Relaxed structures: HfZrN2

A uniaxial stress strained HfZrN2 along [1-100]. Positive strain is tensile. The atoms and the rest of the lattice relaxed, so that the only stress is the imposed one.

HfZrN2 (P-6m2), -0.5% uniaxial strain along [1-100], relaxed in PBE (Quantum ESPRESSO):
{"group": "Amm2", "cell": {"a": 5.476, "b": 3.178, "c": 5.469}, "sites": [["Hf", "2a", 0, 0, 0.9998], ["N", "4c", 0.2465, 0, 0.6667], ["Zr", "2b", 0.5, 0, 0.3335]]}

HfZrN2 (P-6m2), +0.5% uniaxial strain along [1-100], relaxed in PBE (Quantum ESPRESSO):
{"group": "Amm2", "cell": {"a": 5.467, "b": 3.169, "c": 5.524}, "sites": [["Hf", "2a", 0, 0, 0.9997], ["N", "4c", 0.2465, 0, 0.3334], ["Zr", "2b", 0.5, 0, 0.6669]]}

HfZrN2 (P-6m2), +1% uniaxial strain along [1-100], relaxed in PBE (Quantum ESPRESSO):
{"group": "Amm2", "cell": {"a": 5.463, "b": 3.165, "c": 5.551}, "sites": [["Hf", "2a", 0, 0, 0.9994], ["N", "4c", 0.2465, 0, 0.3334], ["Zr", "2b", 0.5, 0, 0.6672]]}

HfZrN2 (P-6m2), +1% uniaxial strain along [1-100], other dimensions held, relaxed in PBE (Quantum ESPRESSO):
{"group": "Amm2", "cell": {"a": 5.472, "b": 3.173, "c": 5.551}, "sites": [["Hf", "2a", 0, 0, 0.9995], ["N", "4c", 0.2465, 0, 0.3334], ["Zr", "2b", 0.5, 0, 0.6671]]}
